Relaxed structures: La2Sn2O7

In La2Sn2O7, one Sn atom in 8 was replaced by Rh or Re. All runs used one cell of 44 atoms, in which the atoms and the lattice relaxed.

Rh substituting for Sn in La2Sn2O7 (Fd-3m), 1 in 8, spin-polarized, relaxed in HSE06:
{"group": "P2/m", "cell": {"a": 7.559, "b": 7.532, "c": 10.662, "beta": 90.06}, "sites": [["La", "1a", 0, 0, 0], ["La", "1d", 0.5, 0, 0], ["La", "1f", 0, 0.5, 0.5], ["La", "1h", 0.5, 0.5, 0.5], ["La", "4o", 0.2512, 0.2478, 0.7478], ["O", "2m", 0.2499, 0, 0.8755], ["O", "2m", 0.2503, 0, 0.1701], ["O", "2m", 0.2525, 0, 0.5794], ["O", "2n", 0.2504, 0.5, 0.9208], ["O", "2n", 0.2505, 0.5, 0.6243], ["O", "2n", 0.2554, 0.5, 0.3317], ["O", "4o", 0.0445, 0.2055, 0.3751], ["O", "4o", 0.0458, 0.2952, 0.1259], ["O", "4o", 0.456, 0.2947, 0.1269], ["O", "4o", 0.4566, 0.197, 0.3778], ["Rh", "1g", 0.5, 0, 0.5], ["Sn", "1b", 0, 0.5, 0], ["Sn", "1c", 0, 0, 0.5], ["Sn", "1e", 0.5, 0.5, 0], ["Sn", "4o", 0.2504, 0.2485, 0.2513]]}

Rh substituting for Sn in La2Sn2O7 (Fd-3m), 1 in 8, spin-polarized, relaxed in PBEsol:
{"group": "P2/m", "cell": {"a": 7.548, "b": 7.534, "c": 10.658, "beta": 90.02}, "sites": [["La", "1b", 0, 0.5, 0], ["La", "1c", 0, 0, 0.5], ["La", "1e", 0.5, 0.5, 0], ["La", "1g", 0.5, 0, 0.5], ["La", "4o", 0.2522, 0.2481, 0.7521], ["O", "2m", 0.2502, 0, 0.6248], ["O", "2m", 0.2503, 0, 0.332], ["O", "2m", 0.2547, 0, 0.9202], ["O", "2n", 0.25, 0.5, 0.8755], ["O", "2n", 0.2505, 0.5, 0.5818], ["O", "2n", 0.2542, 0.5, 0.1663], ["O", "4o", 0.041, 0.207, 0.1252], ["O", "4o", 0.0436, 0.2931, 0.3742], ["O", "4o", 0.4578, 0.2007, 0.1215], ["O", "4o", 0.4578, 0.2928, 0.3733], ["Rh", "1d", 0.5, 0, 0], ["Sn", "1a", 0, 0, 0], ["Sn", "1f", 0, 0.5, 0.5], ["Sn", "1h", 0.5, 0.5, 0.5], ["Sn", "4o", 0.2502, 0.2485, 0.2486]]}

Rh substituting for Sn in La2Sn2O7 (Fd-3m), 1 in 8, spin-polarized, relaxed in r2SCAN:
{"group": "P2/m", "cell": {"a": 7.584, "b": 7.553, "c": 10.692, "beta": 90.05}, "sites": [["La", "1a", 0, 0, 0], ["La", "1d", 0.5, 0, 0], ["La", "1f", 0, 0.5, 0.5], ["La", "1h", 0.5, 0.5, 0.5], ["La", "4o", 0.2511, 0.2479, 0.7479], ["O", "2m", 0.2499, 0, 0.8756], ["O", "2m", 0.2504, 0, 0.1702], ["O", "2m", 0.2516, 0, 0.58], ["O", "2n", 0.2504, 0.5, 0.6242], ["O", "2n", 0.2504, 0.5, 0.9208], ["O", "2n", 0.255, 0.5, 0.3315], ["O", "4o", 0.0447, 0.2055, 0.3751], ["O", "4o", 0.0457, 0.2952, 0.1258], ["O", "4o", 0.4559, 0.2947, 0.1267], ["O", "4o", 0.4568, 0.1982, 0.3773], ["Rh", "1g", 0.5, 0, 0.5], ["Sn", "1b", 0, 0.5, 0], ["Sn", "1c", 0, 0, 0.5], ["Sn", "1e", 0.5, 0.5, 0], ["Sn", "4o", 0.2503, 0.2487, 0.2511]]}

Re substituting for Sn in La2Sn2O7 (Fd-3m), 1 in 8, spin-polarized, relaxed in HSE06:
{"group": "P2/m", "cell": {"a": 7.554, "b": 7.555, "c": 10.683, "beta": 90.01}, "sites": [["La", "1b", 0, 0.5, 0], ["La", "1c", 0, 0, 0.5], ["La", "1e", 0.5, 0.5, 0], ["La", "1g", 0.5, 0, 0.5], ["La", "4o", 0.2486, 0.2491, 0.7511], ["O", "2m", 0.2468, 0, 0.921], ["O", "2m", 0.2495, 0, 0.3296], ["O", "2m", 0.2499, 0, 0.625], ["O", "2n", 0.2485, 0.5, 0.1694], ["O", "2n", 0.2498, 0.5, 0.5798], ["O", "2n", 0.2501, 0.5, 0.8751], ["O", "4o", 0.0444, 0.2025, 0.1231], ["O", "4o", 0.0446, 0.295, 0.3743], ["O", "4o", 0.4546, 0.2951, 0.3746], ["O", "4o", 0.4554, 0.2047, 0.1248], ["Re", "1a", 0, 0, 0], ["Sn", "1d", 0.5, 0, 0], ["Sn", "1f", 0, 0.5, 0.5], ["Sn", "1h", 0.5, 0.5, 0.5], ["Sn", "4o", 0.2497, 0.2495, 0.2494]]}

Re substituting for Sn in La2Sn2O7 (Fd-3m), 1 in 8, spin-polarized, relaxed in PBEsol:
{"group": "P2/m", "cell": {"a": 7.551, "b": 7.548, "c": 10.675, "beta": 90.05}, "sites": [["La", "1b", 0, 0.5, 0], ["La", "1c", 0, 0, 0.5], ["La", "1e", 0.5, 0.5, 0], ["La", "1g", 0.5, 0, 0.5], ["La", "4o", 0.2517, 0.2489, 0.7513], ["O", "2m", 0.2502, 0, 0.6251], ["O", "2m", 0.2503, 0, 0.3319], ["O", "2m", 0.2546, 0, 0.9203], ["O", "2n", 0.25, 0.5, 0.8752], ["O", "2n", 0.2504, 0.5, 0.5821], ["O", "2n", 0.2522, 0.5, 0.167], ["O", "4o", 0.0416, 0.2069, 0.1251], ["O", "4o", 0.043, 0.293, 0.3745], ["O", "4o", 0.4569, 0.2027, 0.1223], ["O", "4o", 0.4576, 0.2929, 0.3741], ["Re", "1d", 0.5, 0, 0], ["Sn", "1a", 0, 0, 0], ["Sn", "1f", 0, 0.5, 0.5], ["Sn", "1h", 0.5, 0.5, 0.5], ["Sn", "4o", 0.25, 0.2494, 0.2493]]}

Re substituting for Sn in La2Sn2O7 (Fd-3m), 1 in 8, spin-polarized, relaxed in r2SCAN:
{"group": "P2/m", "cell": {"a": 7.575, "b": 7.574, "c": 10.711, "beta": 90.01}, "sites": [["La", "1b", 0, 0.5, 0], ["La", "1c", 0, 0, 0.5], ["La", "1e", 0.5, 0.5, 0], ["La", "1g", 0.5, 0, 0.5], ["La", "4o", 0.2514, 0.2491, 0.7511], ["O", "2m", 0.2501, 0, 0.625], ["O", "2m", 0.2505, 0, 0.3296], ["O", "2m", 0.2531, 0, 0.921], ["O", "2n", 0.2499, 0.5, 0.8751], ["O", "2n", 0.2502, 0.5, 0.5799], ["O", "2n", 0.2515, 0.5, 0.1694], ["O", "4o", 0.0446, 0.2047, 0.1248], ["O", "4o", 0.0453, 0.295, 0.3746], ["O", "4o", 0.4553, 0.295, 0.3743], ["O", "4o", 0.4556, 0.2025, 0.1231], ["Re", "1d", 0.5, 0, 0], ["Sn", "1a", 0, 0, 0], ["Sn", "1f", 0, 0.5, 0.5], ["Sn", "1h", 0.5, 0.5, 0.5], ["Sn", "4o", 0.2502, 0.2495, 0.2494]]}
